Relaxed structures: ZrNbTe4

One point defect at a time was put into ZrNbTe4: Zr vacancy; Te-on-Nb antisite; H interstitial. The perfect cell has 24 atoms. Its lattice was held, and the atoms relaxed.

ZrNbTe4 (P-3m1), relaxed in r2SCAN+D3(BJ):
{"group": "P-3m1", "cell": {"a": 3.82, "c": 13.569}, "sites": [["Nb", "1a", 0, 0, 0], ["Te", "2d", "1/3", "2/3", 0.3639], ["Te", "2d", "1/3", "2/3", 0.8704], ["Zr", "1b", 0, 0, 0.5]]}

A neutral Zr vacancy in ZrNbTe4 (P-3m1), 24-atom cell, relaxed in r2SCAN+D3(BJ):
{"group": "P-3m1", "cell": {"a": 7.64, "c": 13.569}, "sites": [["Nb", "1a", 0, 0, 0], ["Nb", "3e", 0, 0.5, 0], ["Te", "2d", "1/3", "2/3", 0.3634], ["Te", "2d", "1/3", "2/3", 0.8692], ["Te", "6i", 0.1629, 0.3258, 0.6321], ["Te", "6i", 0.1666, 0.3332, 0.13], ["Zr", "3f", 0, 0.5, 0.5]]}

A neutral Zr vacancy in ZrNbTe4 (P-3m1), 24-atom cell, relaxed in rVV10:
{"group": "P-3m1", "cell": {"a": 7.734, "c": 13.627}, "sites": [["Nb", "1a", 0, 0, 0], ["Nb", "3e", 0, 0.5, 0], ["Te", "2d", "1/3", "2/3", 0.362], ["Te", "2d", "1/3", "2/3", 0.8671], ["Te", "6i", 0.1625, 0.325, 0.6332], ["Te", "6i", 0.1666, 0.3333, 0.1318], ["Zr", "3f", 0, 0.5, 0.5]]}

A neutral Te-on-Nb antisite in ZrNbTe4 (P-3m1), 24-atom cell, relaxed in r2SCAN+D3(BJ):
{"group": "P-3m1", "cell": {"a": 7.64, "c": 13.569}, "sites": [["Nb", "3e", 0, 0.5, 0], ["Te", "1a", 0, 0, 0], ["Te", "2d", "1/3", "2/3", 0.363], ["Te", "2d", "1/3", "2/3", 0.8704], ["Te", "6i", 0.1669, 0.3338, 0.6356], ["Te", "6i", 0.1732, 0.3464, 0.1328], ["Zr", "1b", 0, 0, 0.5], ["Zr", "3f", 0, 0.5, 0.5]]}

A neutral Te-on-Nb antisite in ZrNbTe4 (P-3m1), 24-atom cell, relaxed in rVV10:
{"group": "P-3m1", "cell": {"a": 7.734, "c": 13.627}, "sites": [["Nb", "3e", 0, 0.5, 0], ["Te", "1a", 0, 0, 0], ["Te", "2d", "1/3", "2/3", 0.3615], ["Te", "2d", "1/3", "2/3", 0.8684], ["Te", "6i", 0.1669, 0.3339, 0.6371], ["Te", "6i", 0.1742, 0.3485, 0.1351], ["Zr", "1b", 0, 0, 0.5], ["Zr", "3f", 0, 0.5, 0.5]]}

A neutral H interstitial in ZrNbTe4 (P-3m1), 24-atom cell, relaxed in r2SCAN+D3(BJ):
{"group": "P3m1", "cell": {"a": 7.64, "c": 13.569}, "sites": [["H", "1c", "2/3", "1/3", 0.2132], ["Nb", "1a", 0, 0, 0.9986], ["Nb", "3d", 0.0687, 0.5343, 0.9989], ["Te", "1b", "1/3", "2/3", 0.3666], ["Te", "1b", "1/3", "2/3", 0.8447], ["Te", "1c", "2/3", "1/3", 0.0894], ["Te", "1c", "2/3", "1/3", 0.6398], ["Te", "3d", 0.1645, 0.3291, 0.1375], ["Te", "3d", 0.1649, 0.3298, 0.6385], ["Te", "3d", 0.3353, 0.1677, 0.367], ["Te", "3d", 0.3388, 0.1694, 0.8813], ["Zr", "1a", 0, 0, 0.4998], ["Zr", "3d", 0.0003, 0.5002, 0.5038]]}

A neutral H interstitial in ZrNbTe4 (P-3m1), 24-atom cell, relaxed in rVV10:
{"group": "P3m1", "cell": {"a": 7.734, "c": 13.627}, "sites": [["H", "1c", "2/3", "1/3", 0.2157], ["Nb", "1a", 0, 0, 0.9987], ["Nb", "3d", 0.0693, 0.5346, 0.9991], ["Te", "1b", "1/3", "2/3", 0.365], ["Te", "1b", "1/3", "2/3", 0.843], ["Te", "1c", "2/3", "1/3", 0.0903], ["Te", "1c", "2/3", "1/3", 0.6414], ["Te", "3d", 0.1645, 0.329, 0.6395], ["Te", "3d", 0.1645, 0.3291, 0.1395], ["Te", "3d", 0.3358, 0.1679, 0.3651], ["Te", "3d", 0.3389, 0.1694, 0.8797], ["Zr", "1a", 0, 0, 0.4988], ["Zr", "3d", 0.0002, 0.5001, 0.5036]]}
